Relaxed structures: TiAl

In TiAl, every Al atom was replaced by Si, Ga or Ge. Each began in the structure of TiAl, and the atoms and the lattice relaxed within its symmetry.

TiAl (P4/mmm), relaxed in r2SCAN (our DFT code):
{"group": "P4/mmm", "cell": {"a": 2.814, "c": 12.583}, "sites": [["Al", "1c", 0.5, 0.5, 0], ["Al", "2g", 0, 0, 0.1662], ["Ti", "1b", 0, 0, 0.5], ["Ti", "2h", 0.5, 0.5, 0.3325]]}

TiAl (P4/mmm), relaxed in PBEsol (our DFT code):
{"group": "P4/mmm", "cell": {"a": 2.802, "c": 12.502}, "sites": [["Al", "1c", 0.5, 0.5, 0], ["Al", "2g", 0, 0, 0.1689], ["Ti", "1b", 0, 0, 0.5], ["Ti", "2h", 0.5, 0.5, 0.3351]]}

TiAl (P4/mmm), relaxed in OFR2 (VASP):
{"group": "P4/mmm", "cell": {"a": 2.807, "c": 12.502}, "sites": [["Al", "1c", 0.5, 0.5, 0], ["Al", "2g", 0, 0, 0.1664], ["Ti", "1b", 0, 0, 0.5], ["Ti", "2h", 0.5, 0.5, 0.333]]}

TiSi (P4/mmm), unstable to distortion according to a learned potential, relaxed in r2SCAN (our DFT code):
{"group": "P4/mmm", "cell": {"a": 2.763, "c": 11.928}, "sites": [["Si", "1c", 0.5, 0.5, 0], ["Si", "2g", 0, 0, 0.1579], ["Ti", "1b", 0, 0, 0.5], ["Ti", "2h", 0.5, 0.5, 0.3159]]}

TiSi (P4/mmm), unstable to distortion according to a learned potential, relaxed in PBEsol (our DFT code):
{"group": "P4/mmm", "cell": {"a": 2.738, "c": 11.956}, "sites": [["Si", "1c", 0.5, 0.5, 0], ["Si", "2g", 0, 0, 0.1602], ["Ti", "1b", 0, 0, 0.5], ["Ti", "2h", 0.5, 0.5, 0.3163]]}

TiSi (P4/mmm), unstable to distortion according to a learned potential, relaxed in OFR2 (VASP):
{"group": "P4/mmm", "cell": {"a": 2.765, "c": 11.888}, "sites": [["Si", "1c", 0.5, 0.5, 0], ["Si", "2g", 0, 0, 0.1605], ["Ti", "1b", 0, 0, 0.5], ["Ti", "2h", 0.5, 0.5, 0.3181]]}

TiGa (P4/mmm), unstable to distortion according to a learned potential, relaxed in r2SCAN (our DFT code) (doubtful):
{"group": "P4/mmm", "cell": {"a": 2.829, "c": 12.728}, "sites": [["Ga", "1c", 0.5, 0.5, 0], ["Ga", "2g", 0, 0, 0.1802], ["Ti", "1b", 0, 0, 0.5], ["Ti", "2h", 0.5, 0.5, 0.3354]]}

TiGa (P4/mmm), unstable to distortion according to a learned potential, relaxed in PBEsol (our DFT code):
{"group": "P4/mmm", "cell": {"a": 2.809, "c": 12.61}, "sites": [["Ga", "1c", 0.5, 0.5, 0], ["Ga", "2g", 0, 0, 0.18], ["Ti", "1b", 0, 0, 0.5], ["Ti", "2h", 0.5, 0.5, 0.3368]]}

TiGa (P4/mmm), unstable to distortion according to a learned potential, relaxed in OFR2 (VASP):
{"group": "P4/mmm", "cell": {"a": 2.814, "c": 12.654}, "sites": [["Ga", "1c", 0.5, 0.5, 0], ["Ga", "2g", 0, 0, 0.1809], ["Ti", "1b", 0, 0, 0.5], ["Ti", "2h", 0.5, 0.5, 0.3359]]}

TiGe (P4/mmm), unstable to distortion according to a learned potential, relaxed in r2SCAN (our DFT code):
{"group": "P4/mmm", "cell": {"a": 2.899, "c": 12.342}, "sites": [["Ge", "1c", 0.5, 0.5, 0], ["Ge", "2g", 0, 0, 0.18], ["Ti", "1b", 0, 0, 0.5], ["Ti", "2h", 0.5, 0.5, 0.3335]]}

TiGe (P4/mmm), unstable to distortion according to a learned potential, relaxed in PBEsol (our DFT code):
{"group": "P4/mmm", "cell": {"a": 2.875, "c": 12.216}, "sites": [["Ge", "1c", 0.5, 0.5, 0], ["Ge", "2g", 0, 0, 0.1793], ["Ti", "1b", 0, 0, 0.5], ["Ti", "2h", 0.5, 0.5, 0.334]]}

TiGe (P4/mmm), unstable to distortion according to a learned potential, relaxed in OFR2 (VASP):
{"group": "P4/mmm", "cell": {"a": 2.886, "c": 12.268}, "sites": [["Ge", "1c", 0.5, 0.5, 0], ["Ge", "2g", 0, 0, 0.1801], ["Ti", "1b", 0, 0, 0.5], ["Ti", "2h", 0.5, 0.5, 0.3338]]}

TiGa (P4/mmm), held on the lattice of TiAl, relaxed in r2SCAN (our DFT code):
{"group": "P4/mmm", "cell": {"a": 2.814, "c": 12.581}, "sites": [["Ga", "1c", 0.5, 0.5, 0], ["Ga", "2g", 0, 0, 0.178], ["Ti", "1b", 0, 0, 0.5], ["Ti", "2h", 0.5, 0.5, 0.3345]]}

TiGa (P4/mmm), held on the lattice of TiAl, relaxed in PBEsol (our DFT code):
{"group": "P4/mmm", "cell": {"a": 2.802, "c": 12.504}, "sites": [["Ga", "1c", 0.5, 0.5, 0], ["Ga", "2g", 0, 0, 0.1787], ["Ti", "1b", 0, 0, 0.5], ["Ti", "2h", 0.5, 0.5, 0.3361]]}

TiGa (P4/mmm), held on the lattice of TiAl, relaxed in OFR2 (VASP):
{"group": "P4/mmm", "cell": {"a": 2.807, "c": 12.504}, "sites": [["Ga", "1c", 0.5, 0.5, 0], ["Ga", "2g", 0, 0, 0.179], ["Ti", "1b", 0, 0, 0.5], ["Ti", "2h", 0.5, 0.5, 0.335]]}
